Relaxed structures: PbSnPSb

In PbSnPSb, every Sb atom was replaced by As or Bi. Each began in the structure of PbSnPSb, and the atoms and the lattice relaxed within its symmetry.

PbSnPSb (R3m), unstable to distortion according to a learned potential, relaxed in PBE+D3(BJ) (VASP):
{"group": "R3m", "cell": {"a": 4.299, "c": 26.932}, "sites": [["P", "3a", 0, 0, 0.3901], ["Pb", "3a", 0, 0, 0.0107], ["Sb", "3a", 0, 0, 0.8666], ["Sn", "3a", 0, 0, 0.4826]]}

PbSnPAs (R3m), unstable to distortion according to a learned potential, relaxed in PBE+D3(BJ) (VASP):
{"group": "R3m", "cell": {"a": 4.12, "c": 26.446}, "sites": [["As", "3a", 0, 0, 0.8647], ["P", "3a", 0, 0, 0.3916], ["Pb", "3a", 0, 0, 0.0079], ["Sn", "3a", 0, 0, 0.4857]]}

PbSnPBi (R3m), unstable to distortion according to a learned potential, relaxed in PBE+D3(BJ) (VASP):
{"group": "R3m", "cell": {"a": 4.376, "c": 26.97}, "sites": [["Bi", "3a", 0, 0, 0.868], ["P", "3a", 0, 0, 0.389], ["Pb", "3a", 0, 0, 0.0115], ["Sn", "3a", 0, 0, 0.4815]]}

PbSnPAs (R3m), held on the lattice of PbSnPSb, relaxed in PBE+D3(BJ) (VASP):
{"group": "R3m", "cell": {"a": 4.299, "c": 26.928}, "sites": [["As", "3a", 0, 0, 0.1388], ["P", "3a", 0, 0, 0.6082], ["Pb", "3a", 0, 0, 0.9881], ["Sn", "3a", 0, 0, 0.5149]]}
